Relaxed structures: HfMoSi4

Films of HfMoSi4 were cut with (110) or (101) faces. Each has the bulk's composition, and bare surfaces. The in-plane lattice was held at the bulk's, and all atoms relaxed.

HfMoSi4 (P4/mmm), relaxed in r2SCAN (VASP):
{"group": "P4/mmm", "cell": {"a": 3.221, "c": 8.436}, "sites": [["Hf", "1d", 0.5, 0.5, 0.5], ["Mo", "1a", 0, 0, 0], ["Si", "2g", 0, 0, 0.3063], ["Si", "2h", 0.5, 0.5, 0.1557]]}

HfMoSi4 (P4/mmm), relaxed in PBEsol (Quantum ESPRESSO):
{"group": "P4/mmm", "cell": {"a": 3.209, "c": 8.421}, "sites": [["Hf", "1d", 0.5, 0.5, 0.5], ["Mo", "1a", 0, 0, 0], ["Si", "2g", 0, 0, 0.3072], ["Si", "2h", 0.5, 0.5, 0.1559]]}

The (110) surface of HfMoSi4 (P4/mmm), 9.1 Å film, relaxed in r2SCAN (VASP):
24
Lattice="8.4359 0 0 0 4.555 0 0 0 19.8109" pbc="T T F"
Hf 4.218 0 6.427
Si 2.493 2.278 6.41
Si 5.943 2.278 6.41
Si 1.269 0 6.509
Si 7.167 0 6.509
Mo 0 2.278 6.642
Si 2.638 0 8.741
Si 5.798 0 8.741
Hf 4.218 2.278 8.69
Mo 0 0 8.798
Si 1.333 2.278 8.758
Si 7.103 2.278 8.758
Mo 0 2.278 11.013
Si 1.333 0 11.052
Hf 4.218 0 11.121
Si 7.103 0 11.052
Si 2.638 2.278 11.07
Si 5.798 2.278 11.07
Mo 0 0 13.169
Si 1.269 2.278 13.302
Si 7.167 2.278 13.302
Si 2.493 0 13.401
Si 5.943 0 13.401
Hf 4.218 2.278 13.384

The (110) surface of HfMoSi4 (P4/mmm), 9.1 Å film, relaxed in PBEsol (Quantum ESPRESSO):
24
Lattice="8.4215 0 0 0 4.538 0 0 0 19.8109" pbc="T T F"
Hf 4.211 0 6.433
Si 2.499 2.269 6.431
Si 5.922 2.269 6.431
Si 1.269 0 6.519
Si 7.153 0 6.519
Mo 0 2.269 6.655
Si 2.639 0 8.747
Si 5.782 0 8.747
Hf 4.211 2.269 8.691
Mo 0 0 8.8
Si 1.332 2.269 8.767
Si 7.089 2.269 8.767
Si 1.332 0 11.044
Si 7.089 0 11.044
Mo 0 2.269 11.01
Hf 4.211 0 11.119
Si 2.639 2.269 11.064
Si 5.782 2.269 11.064
Mo 0 0 13.156
Si 1.269 2.269 13.292
Si 7.153 2.269 13.292
Si 2.499 0 13.379
Si 5.922 0 13.379
Hf 4.211 2.269 13.378

The (101) surface of HfMoSi4 (P4/mmm), 12.0 Å film, relaxed in r2SCAN (VASP):
24
Lattice="9.0299 0 0 0 3.2209 0 0 0 24.0622" pbc="T T F"
Si 0.608 1.61 6.615
Si 5.414 0 6.763
Hf 3.331 1.61 7.481
Mo 7.877 0 7.596
Si 1.311 0 8.368
Si 6.12 1.61 8.521
Si 8.556 1.61 9.459
Si 4.334 0 9.563
Mo 6.735 0 10.531
Hf 2.234 1.61 10.53
Si 0.113 0 11.439
Si 4.942 1.61 11.563
Si 7.378 1.61 12.5
Si 3.178 0 12.624
Mo 5.585 0 13.532
Hf 1.057 1.61 13.532
Si 7.986 0 14.499
Si 3.765 1.61 14.604
Si 6.2 1.61 15.541
Si 1.98 0 15.695
Mo 4.443 0 16.466
Hf 8.99 1.61 16.581
Si 6.907 0 17.299
Si 2.682 1.61 17.447

The (101) surface of HfMoSi4 (P4/mmm), 12.0 Å film, relaxed in PBEsol (Quantum ESPRESSO):
24
Lattice="9.0121 0 0 0 3.2088 0 0 0 24.0622" pbc="T T F"
Si 0.608 1.604 6.636
Si 5.43 0 6.759
Hf 3.332 1.604 7.473
Mo 7.865 0 7.622
Si 1.321 0 8.395
Si 6.109 1.604 8.539
Si 8.546 1.604 9.48
Si 4.313 0 9.56
Mo 6.723 0 10.538
Hf 2.23 1.604 10.532
Si 0.12 0 11.45
Si 4.928 1.604 11.56
Si 7.368 1.604 12.502
Si 3.164 0 12.612
Mo 5.574 0 13.524
Hf 1.054 1.604 13.531
Si 7.983 0 14.502
Si 3.751 1.604 14.582
Si 6.188 1.604 15.524
Si 1.964 0 15.667
Mo 4.432 0 16.441
Hf 8.964 1.604 16.589
Si 6.866 0 17.303
Si 2.676 1.604 17.426
